Relaxed structures: TaWMo3P5

The amount of Se in TaWMo3P5 was varied, by putting it in place of one P atom (site 5 of 5) in cells of 30 and 10 atoms. In each cell the atoms and the lattice relaxed.

TaWMo3P5 (P3m1), relaxed in r2SCAN (VASP):
{"group": "P3m1", "cell": {"a": 3.251, "c": 16.071}, "sites": [["Mo", "1a", 0, 0, 0.0036], ["Mo", "1a", 0, 0, 0.3993], ["Mo", "1a", 0, 0, 0.5962], ["P", "1c", "2/3", "1/3", 0.1025], ["P", "1c", "2/3", "1/3", 0.2999], ["P", "1c", "2/3", "1/3", 0.4977], ["P", "1c", "2/3", "1/3", 0.6952], ["P", "1c", "2/3", "1/3", 0.9047], ["Ta", "1a", 0, 0, 0.8], ["W", "1a", 0, 0, 0.201]]}

Se substituting for P (site 5 of 5) in TaWMo3P5 (P3m1), 6.67% Se, relaxed in LDA (VASP):
{"group": "P31m", "cell": {"a": 5.58, "c": 16.017}, "sites": [["Mo", "3c", 0, 0.6574, 0.9945], ["Mo", "3c", 0, 0.6667, 0.6005], ["Mo", "3c", 0, 0.667, 0.4045], ["P", "1a", 0, 0, 0.3051], ["P", "1a", 0, 0, 0.5026], ["P", "1a", 0, 0, 0.6992], ["P", "1a", 0, 0, 0.8975], ["P", "2b", "1/3", "2/3", 0.0961], ["P", "2b", "1/3", "2/3", 0.3064], ["P", "2b", "1/3", "2/3", 0.5025], ["P", "2b", "1/3", "2/3", 0.699], ["P", "2b", "1/3", "2/3", 0.8957], ["Se", "1a", 0, 0, 0.0972], ["Ta", "3c", 0, 0.6599, 0.2022], ["W", "3c", 0, 0.6669, 0.798]]}

Se substituting for P (site 5 of 5) in TaWMo3P5 (P3m1), 20% Se, relaxed in LDA (VASP):
10
Lattice="1.6177 -2.8019 0 1.6177 2.8019 0 0 0 16.1547" pbc="T T T"
Mo 0 0 0.182
P 1.618 -0.934 1.737
W 0 0 3.3
P 1.618 -0.934 4.887
Mo 0 0 6.457
P 1.618 -0.934 8.022
Mo 0 0 9.591
P 1.618 -0.934 11.156
Ta 0 0 12.796
Se 1.618 -0.934 14.567

Se substituting for P (site 5 of 5) in TaWMo3P5 (P3m1), 20% Se, relaxed in r2SCAN (VASP):
10
Lattice="1.6378 -2.8368 0 1.6378 2.8368 0 0 0 16.2638" pbc="T T T"
Mo 0 0 0.197
P 1.638 -0.946 1.757
W 0 0 3.324
P 1.638 -0.946 4.916
Mo 0 0 6.499
P 1.638 -0.946 8.077
Mo 0 0 9.654
P 1.638 -0.946 11.234
Ta 0 0 12.871
Se 1.638 -0.946 14.659
